Crystal record: ZnSbAs2 (Cm)

This crystal was built from SnSbAs2 (Cm) by replacing Sn by Zn.

Method
We optimised the atoms and lattice with plane-wave PBEsol, keeping the symmetry. For comparison we relaxed it with the machine-learned potential PET-OMAD-S.

Computing times, on virtual CPUs of a shared AMD EPYC server
Method | k-points | One run
PBEsol | 11×11×6 | 70 s on 1 CPU
r2SCAN | 11×11×6 | 86 s on 1 CPU
HSE06 | 9×9×5 | 1.7 min on 4 CPUs
HISS | 9×9×5 | 1.7 min on 4 CPUs
PET-OMAD-S | n/a | under 1 s on 1 CPU
One run is the wall time to compute the 4-atom cell from scratch, at fixed geometry with those k-points, plus any analysis of its bands, orbitals and charges, which differs between methods.

The plasma energy is the unscreened one, from the bands' slopes on the Fermi surface, which was sampled on a fine grid of its own, and not on the k-mesh. It is not the plasmon's energy, which is shifted by transitions between bands. Among metals that have been measured, Drude fits to optical data mostly come within 10% of such values for simple and noble metals. They are up to about 40% lower for transition metals and their compounds, and lower still for strongly correlated ones. The mean over directions is a root mean square. The resistivity is only the part that phonons cause in a perfect, ordered crystal, by the Boltzmann equation with harmonic phonons and no thermal expansion. In tests, half of 74 compounds measured 1.1 to 2 times r2SCAN's value, or 1.2 to 2.1 times PBEsol's, in part from their defects. A quarter measured more, carbides often several times as much, and a few about a third less than was computed. The mean over directions is the inverse of the mean conductivity, and is near a polycrystal's value.

Structure
The crystal is monoclinic (Cm). Its primitive cell in POSCAR format:
ZnSbAs2
1.0
3.638 -1.8897 -0.1896
3.638 1.8897 -0.1896
-3.1448 0 6.4737
As Zn Sb
2 1 1
Direct
0.673 0.673 0.2591
0.2484 0.2484 0.8144
0.0218 0.0218 0.9773
0.4919 0.4919 0.508

Properties
Property | Method and value
Formation energy (eV/atom) | PBEsol gives 0.042, PET-OMAD-S gives 0.033
Volume per atom (Å³) | PBEsol gives 21.69, PET-OMAD-S gives 21.64
Resistivity from phonons at 300 K (mean over directions), in μΩ cm | PBEsol gives 30.5
Drude plasma energy (mean over directions), in eV | PBEsol gives 5.76

It has no band gap in PBEsol. It has none in HSE06 or HISS either.

Stability
At 0 K, PBEsol finds no imaginary vibration in a supercell of 128 atoms. In PBEsol it is unstable against its elements.